Relaxed structures: ScGaAl

The outermost plane of Ga on both faces of a (001) film of ScGaAl was replaced by Ge, Cd or In. The film has 12 atoms in its cell. They relaxed, at the in-plane lattice that an earlier step gave it.

A (001) film of ScGaAl, about 8 Å thick (on the ordered crystal's own axes), relaxed in PBEsol (our DFT code):
12
Lattice="6.5999 0 0 0 4.0517 0 0 0 19.8795" pbc="T T F"
Sc 0.086 1.013 6.634
Ga 4.845 3.039 6.978
Al 2.244 3.039 7.361
Al 4.368 1.013 8.46
Ga 1.761 1.013 8.905
Sc 6.496 3.039 9.447
Sc 3.196 3.039 10.433
Ga 5.061 1.013 10.975
Al 1.068 1.013 11.42
Al 5.544 3.039 12.518
Ga 1.546 3.039 12.902
Sc 3.386 1.013 13.246

A (001) film of ScGaAl, about 8 Å thick (on the ordered crystal's own axes), relaxed in r2SCAN (our DFT code):
12
Lattice="6.5999 0 0 0 4.0517 0 0 0 19.8795" pbc="T T F"
Sc 0.086 1.013 6.602
Ga 4.839 3.039 6.979
Al 2.256 3.039 7.351
Al 4.363 1.013 8.449
Ga 1.759 1.013 8.893
Sc 6.497 3.039 9.453
Sc 3.197 3.039 10.427
Ga 5.059 1.013 10.987
Al 1.063 1.013 11.43
Al 5.556 3.039 12.529
Ga 1.539 3.039 12.9
Sc 3.386 1.013 13.278

A (001) film of ScGaAl, about 8 Å thick (on the ordered crystal's own axes), with Ge for the outermost Ga, relaxed in PBEsol (our DFT code):
12
Lattice="6.5999 0 0 0 4.0517 0 0 0 19.6122" pbc="T T F"
Sc 0.075 1.013 6.534
Ge 4.85 3.039 6.874
Al 2.197 3.039 7.154
Al 4.399 1.013 8.371
Ga 1.784 1.013 8.735
Sc 6.494 3.039 9.328
Sc 3.194 3.039 10.284
Ga 5.084 1.013 10.877
Al 1.099 1.013 11.242
Al 5.497 3.039 12.458
Ge 1.55 3.039 12.738
Sc 3.375 1.013 13.078

A (001) film of ScGaAl, about 8 Å thick (on the ordered crystal's own axes), with Ge for the outermost Ga, relaxed in r2SCAN (our DFT code):
12
Lattice="6.5999 0 0 0 4.0517 0 0 0 19.6122" pbc="T T F"
Sc 0.077 1.013 6.502
Ge 4.836 3.039 6.873
Al 2.205 3.039 7.136
Al 4.402 1.013 8.365
Ga 1.786 1.013 8.718
Sc 6.495 3.039 9.338
Sc 3.195 3.039 10.274
Ga 5.086 1.013 10.894
Al 1.102 1.013 11.247
Al 5.505 3.039 12.476
Ge 1.536 3.039 12.739
Sc 3.377 1.013 13.11

A (001) film of ScGaAl, about 8 Å thick (on the ordered crystal's own axes), with Cd for the outermost Ga, relaxed in PBEsol (our DFT code):
12
Lattice="6.5999 0 0 0 4.0517 0 0 0 19.6122" pbc="T T F"
Cd 4.805 3.039 6.299
Sc 0.365 1.013 6.472
Al 2.298 3.039 7.454
Al 4.26 1.013 8.212
Ga 1.705 1.013 8.933
Sc 6.367 3.039 9.097
Sc 3.067 3.039 10.516
Ga 5.005 1.013 10.68
Al 0.96 1.013 11.401
Al 5.598 3.039 12.158
Sc 3.665 1.013 13.141
Cd 1.505 3.039 13.313

A (001) film of ScGaAl, about 8 Å thick (on the ordered crystal's own axes), with Cd for the outermost Ga, relaxed in r2SCAN (our DFT code):
12
Lattice="6.5999 0 0 0 4.0517 0 0 0 19.6122" pbc="T T F"
Cd 4.793 3.039 6.215
Sc 0.382 1.013 6.438
Al 2.319 3.039 7.47
Al 4.246 1.013 8.194
Ga 1.702 1.013 8.936
Sc 6.359 3.039 9.08
Sc 3.059 3.039 10.533
Ga 5.002 1.013 10.676
Al 0.946 1.013 11.418
Al 5.619 3.039 12.142
Sc 3.682 1.013 13.174
Cd 1.493 3.039 13.398

A (001) film of ScGaAl, about 8 Å thick (on the ordered crystal's own axes), with Cd for the outermost Ga, relaxed in mBEEF (VASP):
12
Lattice="6.5999 0 0 0 4.0517 0 0 0 19.6122" pbc="T T F"
Cd 4.785 3.039 6.214
Sc 0.378 1.013 6.454
Al 2.317 3.039 7.452
Al 4.254 1.013 8.182
Ga 1.704 1.013 8.934
Sc 6.361 3.039 9.09
Sc 3.061 3.039 10.522
Ga 5.004 1.013 10.678
Al 0.954 1.013 11.43
Al 5.617 3.039 12.161
Sc 3.678 1.013 13.158
Cd 1.485 3.039 13.399

A (001) film of ScGaAl, about 8 Å thick (on the ordered crystal's own axes), with In for the outermost Ga, relaxed in PBEsol (our DFT code):
12
Lattice="6.5999 0 0 0 4.0517 0 0 0 19.6122" pbc="T T F"
In 4.718 3.039 6.229
Sc 0.257 1.013 6.502
Al 2.231 3.039 7.4
Al 4.363 1.013 8.231
Ga 1.78 1.013 8.896
Sc 6.451 3.039 9.172
Sc 3.151 3.039 10.44
Ga 5.08 1.013 10.716
Al 1.063 1.013 11.381
Al 5.531 3.039 12.212
Sc 3.557 1.013 13.111
In 1.418 3.039 13.383

A (001) film of ScGaAl, about 8 Å thick (on the ordered crystal's own axes), with In for the outermost Ga, relaxed in r2SCAN (our DFT code):
12
Lattice="6.5999 0 0 0 4.0517 0 0 0 19.6122" pbc="T T F"
In 4.703 3.039 6.187
Sc 0.263 1.013 6.474
Al 2.251 3.039 7.41
Al 4.352 1.013 8.215
Ga 1.782 1.013 8.897
Sc 6.449 3.039 9.156
Sc 3.149 3.039 10.457
Ga 5.082 1.013 10.715
Al 1.052 1.013 11.397
Al 5.551 3.039 12.202
Sc 3.563 1.013 13.138
In 1.403 3.039 13.425

A (001) film of ScGaAl, about 8 Å thick (on the ordered crystal's own axes), with In for the outermost Ga, relaxed in mBEEF (VASP):
12
Lattice="6.5999 0 0 0 4.0517 0 0 0 19.6122" pbc="T T F"
In 4.66 3.039 6.178
Sc 0.235 1.013 6.481
Al 2.219 3.039 7.381
Al 4.383 1.013 8.214
Ga 1.829 1.013 8.908
Sc 6.475 3.039 9.167
Sc 3.175 3.039 10.445
Ga 5.129 1.013 10.704
Al 1.083 1.013 11.398
Al 5.519 3.039 12.231
Sc 3.535 1.013 13.131
In 1.36 3.039 13.434
